Relaxed structures: SrTi2SnO6

In SrTi2SnO6, every Sn atom was replaced by Ge, Zr or Hf. Each began in the structure of SrTi2SnO6, and the atoms and the lattice relaxed within its symmetry.

SrTi2GeO6 (P4/mmm), held on the lattice of SrTi2SnO6, relaxed in PBEsol:
{"group": "P4/mmm", "cell": {"a": 3.895, "c": 7.797}, "sites": [["Ge", "1a", 0, 0, 0], ["O", "1c", 0.5, 0.5, 0], ["O", "1d", 0.5, 0.5, 0.5], ["O", "4i", 0, 0.5, 0.2473], ["Sr", "1b", 0, 0, 0.5], ["Ti", "2h", 0.5, 0.5, 0.2464]]}
